Relaxed structures: GaAl2AsSb2

Films of GaAl2AsSb2 with (11-20) faces were cut to different thicknesses. Each has the bulk's composition, and bare surfaces. Indices refer to the conventional cell of the ordered crystal (P3m1). The in-plane lattice was held at the bulk's, and all atoms relaxed.

The (11-20) surface of GaAl2AsSb2 (P3m1), 4.3 Å film, relaxed in PBE (VASP):
12
Lattice="10.4935 0 0 0 7.4275 0 0 0 15.1441" pbc="T T F"
Sb 5.953 1.094 6.135
Sb 9.52 5.95 6.114
As 2.478 3.51 6.456
Ga 7.12 6.375 7.238
Al 3.563 1.465 7.309
Al 0.223 3.889 7.351
Al 0.223 0.175 7.793
Al 3.563 5.178 7.835
Ga 7.12 2.661 7.906
As 2.478 7.224 8.688
Sb 9.52 2.237 9.03
Sb 5.953 4.807 9.009

The (11-20) surface of GaAl2AsSb2 (P3m1), 6.4 Å film, relaxed in PBE (VASP):
18
Lattice="10.4935 0 0 0 7.4275 0 0 0 17.2883" pbc="T T F"
Sb 6.041 1.295 6.156
Sb 9.742 6.241 6.164
As 2.632 3.683 6.436
Ga 7.152 6.392 6.85
Al 3.511 1.448 7.035
Al 0.248 3.901 6.96
Ga 6.745 2.205 8.644
Sb 9.481 2.242 8.644
Al 3.234 4.738 8.644
Sb 5.957 4.794 8.644
Al 10.482 7.145 8.644
As 2.516 7.231 8.644
Al 3.511 1.448 10.253
Al 0.248 3.901 10.328
Ga 7.152 6.392 10.438
As 2.632 3.683 10.852
Sb 6.041 1.295 11.132
Sb 9.742 6.241 11.124

The (11-20) surface of GaAl2AsSb2 (P3m1), 8.6 Å film, relaxed in PBE (VASP):
24
Lattice="10.4935 0 0 0 7.4275 0 0 0 19.4324" pbc="T T F"
Sb 6.037 1.294 6.108
Sb 9.714 6.226 6.076
As 2.657 3.694 6.487
Ga 7.169 6.447 6.928
Al 0.29 3.978 7.045
Al 3.577 1.494 7.18
Ga 6.882 2.325 8.466
Al 0.02 7.246 8.459
Al 3.282 4.831 8.607
Sb 9.569 2.324 8.715
Sb 5.99 4.847 8.706
As 2.526 7.287 8.719
Sb 5.99 1.134 10.727
As 2.526 3.573 10.713
Sb 9.569 6.038 10.717
Al 3.282 1.117 10.825
Al 0.02 3.532 10.974
Ga 6.882 6.038 10.967
Al 3.577 5.208 12.253
Al 0.29 0.264 12.387
Ga 7.169 2.734 12.505
As 2.657 7.408 12.945
Sb 6.037 5.007 13.324
Sb 9.714 2.512 13.356
